Relaxed structures: Ti2WMoCo8

Shear strain was applied to Ti2WMoCo8 between [0001] and [1-100]. The strain is the decrease of the right angle between them, in hundredths of a radian. Only the atoms relaxed in the strained cells.

Ti2WMoCo8 (P3m1), +1.8% shear strain between [0001] and [1-100], spin-polarized, relaxed in r2SCAN (doubtful):
{"group": "Cm", "cell": {"a": 8.166, "b": 4.715, "c": 7.688, "beta": 91.03}, "sites": [["Co", "2a", 0.0002, 0, 0], ["Co", "2a", 0.1695, 0, 0.2496], ["Co", "2a", 0.3305, 0.5, 0.7507], ["Co", "2a", 0.4998, 0.5, 0.4994], ["Co", "4b", 0.0853, 0.2546, 0.7522], ["Co", "4b", 0.4147, 0.2452, 0.2477], ["Mo", "2a", 0.3343, 0, 0.5497], ["Ti", "2a", 0.1674, 0.5, 0.0685], ["Ti", "2a", 0.3329, 0, 0.931], ["W", "2a", 0.1654, 0.5, 0.4514]]}

Ti2WMoCo8 (P3m1), +1.8% shear strain between [0001] and [1-100], spin-polarized, relaxed in PBEsol:
{"group": "Cm", "cell": {"a": 8.033, "b": 4.638, "c": 7.546, "beta": 91.03}, "sites": [["Co", "2a", 0.0001, 0, 0.5], ["Co", "2a", 0.1691, 0, 0.2512], ["Co", "2a", 0.3309, 0.5, 0.7488], ["Co", "2a", 0.4999, 0.5, 0.9999], ["Co", "4b", 0.0852, 0.2543, 0.7525], ["Co", "4b", 0.4148, 0.2457, 0.2478], ["Mo", "2a", 0.334, 0, 0.5598], ["Ti", "2a", 0.1669, 0.5, 0.0694], ["Ti", "2a", 0.3331, 0, 0.9294], ["W", "2a", 0.1661, 0.5, 0.441]]}

Ti2WMoCo8 (P3m1), +3.6% shear strain between [0001] and [1-100], spin-polarized, relaxed in r2SCAN (doubtful):
{"group": "Cm", "cell": {"a": 8.167, "b": 4.715, "c": 7.689, "beta": 92.06}, "sites": [["Co", "2a", 0.0003, 0, 0], ["Co", "2a", 0.1693, 0, 0.2507], ["Co", "2a", 0.3307, 0.5, 0.7497], ["Co", "2a", 0.4996, 0.5, 0.4994], ["Co", "4b", 0.0857, 0.2545, 0.7527], ["Co", "4b", 0.4143, 0.2453, 0.2471], ["Mo", "2a", 0.3351, 0, 0.55], ["Ti", "2a", 0.168, 0.5, 0.0686], ["Ti", "2a", 0.3325, 0, 0.9308], ["W", "2a", 0.1642, 0.5, 0.4511]]}

Ti2WMoCo8 (P3m1), +3.6% shear strain between [0001] and [1-100], spin-polarized, relaxed in PBEsol:
{"group": "Cm", "cell": {"a": 8.034, "b": 4.638, "c": 7.547, "beta": 92.06}, "sites": [["Co", "2a", 0.0001, 0, 0.5], ["Co", "2a", 0.1686, 0, 0.2535], ["Co", "2a", 0.3313, 0.5, 0.7462], ["Co", "2a", 0.4998, 0.5, 0.9999], ["Co", "4b", 0.0855, 0.2544, 0.7538], ["Co", "4b", 0.4145, 0.2456, 0.2467], ["Mo", "2a", 0.3348, 0, 0.56], ["Ti", "2a", 0.1672, 0.5, 0.0694], ["Ti", "2a", 0.3328, 0, 0.9293], ["W", "2a", 0.1653, 0.5, 0.4408]]}

Ti2WMoCo8 (P3m1), +5.4% shear strain between [0001] and [1-100], spin-polarized, relaxed in r2SCAN (doubtful):
{"group": "Cm", "cell": {"a": 8.169, "b": 4.715, "c": 7.69, "beta": 93.09}, "sites": [["Co", "2a", 0.0005, 0, 0], ["Co", "2a", 0.1692, 0, 0.2519], ["Co", "2a", 0.3308, 0.5, 0.7487], ["Co", "2a", 0.4994, 0.5, 0.4994], ["Co", "4b", 0.0861, 0.2543, 0.7532], ["Co", "4b", 0.414, 0.2454, 0.2464], ["Mo", "2a", 0.3359, 0, 0.5505], ["Ti", "2a", 0.1684, 0.5, 0.0687], ["Ti", "2a", 0.3322, 0, 0.9307], ["W", "2a", 0.1633, 0.5, 0.4507]]}

Ti2WMoCo8 (P3m1), +5.4% shear strain between [0001] and [1-100], spin-polarized, relaxed in PBEsol:
{"group": "Cm", "cell": {"a": 8.036, "b": 4.638, "c": 7.549, "beta": 93.09}, "sites": [["Co", "2a", 0.0002, 0, 0.5], ["Co", "2a", 0.1682, 0, 0.256], ["Co", "2a", 0.3317, 0.5, 0.7436], ["Co", "2a", 0.4997, 0.5, 0.9999], ["Co", "4b", 0.0858, 0.2544, 0.7551], ["Co", "4b", 0.4141, 0.2456, 0.2454], ["Mo", "2a", 0.3359, 0, 0.5602], ["Ti", "2a", 0.1674, 0.5, 0.0694], ["Ti", "2a", 0.3326, 0, 0.9293], ["W", "2a", 0.1644, 0.5, 0.4405]]}
